Relaxed structures: CuI

In CuI, one I atom in 18 was replaced by S, Br or Te. All runs used one cell of 36 atoms, in which the atoms and the lattice relaxed.

CuI (P-3m1), relaxed in r2SCAN+D3(BJ):
{"group": "P-3m1", "cell": {"a": 4.097, "c": 7.199}, "sites": [["Cu", "2d", "1/3", "2/3", 0.9066], ["I", "2d", "1/3", "2/3", 0.2645]]}

CuI (P-3m1), relaxed in rVV10:
{"group": "P-3m1", "cell": {"a": 4.169, "c": 7.225}, "sites": [["Cu", "2d", "1/3", "2/3", 0.9064], ["I", "2d", "1/3", "2/3", 0.2704]]}

S substituting for I in CuI (P-3m1), 1 in 18, spin-polarized, relaxed in r2SCAN+D3(BJ):
{"group": "R3m", "cell": {"a": 12.261, "c": 21.425}, "sites": [["Cu", "3a", 0, 0, 0.2465], ["Cu", "3a", 0, 0, 0.5877], ["Cu", "3a", 0, 0, 0.9231], ["Cu", "9b", 0.1958, 0.0979, 0.1774], ["Cu", "9b", 0.2207, 0.1104, 0.5259], ["Cu", "9b", 0.2209, 0.4419, 0.5264], ["Cu", "18c", 0.0015, 0.3384, 0.2555], ["I", "3a", 0, 0, 0.4673], ["I", "3a", 0, 0, 0.8033], ["I", "9b", 0.221, 0.1105, 0.9806], ["I", "9b", 0.2213, 0.1107, 0.6464], ["I", "9b", 0.2221, 0.1111, 0.3057], ["I", "18c", 0.0004, 0.3326, 0.1352], ["S", "3a", 0, 0, 0.1404]]}

S substituting for I in CuI (P-3m1), 1 in 18, spin-polarized, relaxed in rVV10:
{"group": "R3m", "cell": {"a": 12.503, "c": 21.517}, "sites": [["Cu", "3a", 0, 0, 0.239], ["Cu", "3a", 0, 0, 0.5891], ["Cu", "3a", 0, 0, 0.9261], ["Cu", "9b", 0.195, 0.0975, 0.1645], ["Cu", "9b", 0.2194, 0.1097, 0.5279], ["Cu", "9b", 0.2214, 0.4428, 0.5289], ["Cu", "18c", 0.0021, 0.3399, 0.2585], ["I", "3a", 0, 0, 0.4664], ["I", "3a", 0, 0, 0.8041], ["I", "9b", 0.2193, 0.1096, 0.3039], ["I", "9b", 0.2204, 0.1102, 0.6502], ["I", "9b", 0.2208, 0.1104, 0.9848], ["I", "18c", 0.0003, 0.3312, 0.4686], ["S", "3a", 0, 0, 0.1319]]}

Br substituting for I in CuI (P-3m1), 1 in 18, relaxed in r2SCAN+D3(BJ):
{"group": "R3m", "cell": {"a": 12.257, "c": 21.552}, "sites": [["Br", "3a", 0, 0, 0.1418], ["Cu", "3a", 0, 0, 0.2543], ["Cu", "3a", 0, 0, 0.5865], ["Cu", "3a", 0, 0, 0.9194], ["Cu", "9b", 0.2218, 0.4435, 0.524], ["Cu", "9b", 0.2219, 0.1109, 0.5244], ["Cu", "9b", 0.2219, 0.4439, 0.8577], ["Cu", "18c", 0.0007, 0.3335, 0.5863], ["I", "3a", 0, 0, 0.4668], ["I", "3a", 0, 0, 0.8001], ["I", "9b", 0.2217, 0.1108, 0.9772], ["I", "9b", 0.2222, 0.4443, 0.3105], ["I", "9b", 0.2222, 0.1111, 0.3104], ["I", "18c", 0.0002, 0.3316, 0.1334]]}

Br substituting for I in CuI (P-3m1), 1 in 18, relaxed in rVV10:
{"group": "R3m", "cell": {"a": 12.471, "c": 21.63}, "sites": [["Br", "3a", 0, 0, 0.1388], ["Cu", "3a", 0, 0, 0.253], ["Cu", "3a", 0, 0, 0.5866], ["Cu", "3a", 0, 0, 0.9198], ["Cu", "9b", 0.2212, 0.4423, 0.8575], ["Cu", "9b", 0.2217, 0.1108, 0.5244], ["Cu", "9b", 0.2217, 0.4435, 0.5241], ["Cu", "18c", 0.0012, 0.3336, 0.5866], ["I", "3a", 0, 0, 0.4649], ["I", "3a", 0, 0, 0.7985], ["I", "9b", 0.2215, 0.1107, 0.9794], ["I", "9b", 0.2216, 0.1108, 0.312], ["I", "9b", 0.2222, 0.4443, 0.3125], ["I", "18c", 0.0004, 0.3318, 0.1315]]}

Te substituting for I in CuI (P-3m1), 1 in 18, spin-polarized, relaxed in r2SCAN+D3(BJ):
{"group": "R3m", "cell": {"a": 12.285, "c": 21.588}, "sites": [["Cu", "3a", 0, 0, 0.2483], ["Cu", "3a", 0, 0, 0.5872], ["Cu", "3a", 0, 0, 0.9213], ["Cu", "9b", 0.2089, 0.1045, 0.1872], ["Cu", "9b", 0.2212, 0.4425, 0.5251], ["Cu", "9b", 0.222, 0.111, 0.525], ["Cu", "18c", 0.0008, 0.3337, 0.5876], ["I", "3a", 0, 0, 0.4678], ["I", "3a", 0, 0, 0.8021], ["I", "9b", 0.222, 0.111, 0.6445], ["I", "9b", 0.2221, 0.111, 0.978], ["I", "9b", 0.2222, 0.4444, 0.976], ["I", "18c", 0.0003, 0.3336, 0.4684], ["Te", "3a", 0, 0, 0.1303]]}

Te substituting for I in CuI (P-3m1), 1 in 18, spin-polarized, relaxed in rVV10:
{"group": "R3m", "cell": {"a": 12.504, "c": 21.67}, "sites": [["Cu", "3a", 0, 0, 0.2482], ["Cu", "3a", 0, 0, 0.5873], ["Cu", "3a", 0, 0, 0.9214], ["Cu", "9b", 0.2076, 0.1038, 0.1864], ["Cu", "9b", 0.2213, 0.4426, 0.5251], ["Cu", "9b", 0.2217, 0.1109, 0.5249], ["Cu", "18c", 0.0002, 0.3329, 0.9212], ["I", "3a", 0, 0, 0.4658], ["I", "3a", 0, 0, 0.8002], ["I", "9b", 0.2219, 0.111, 0.6464], ["I", "9b", 0.222, 0.4441, 0.9779], ["I", "9b", 0.2221, 0.1111, 0.9799], ["I", "18c", 0.0007, 0.3335, 0.4666], ["Te", "3a", 0, 0, 0.1282]]}
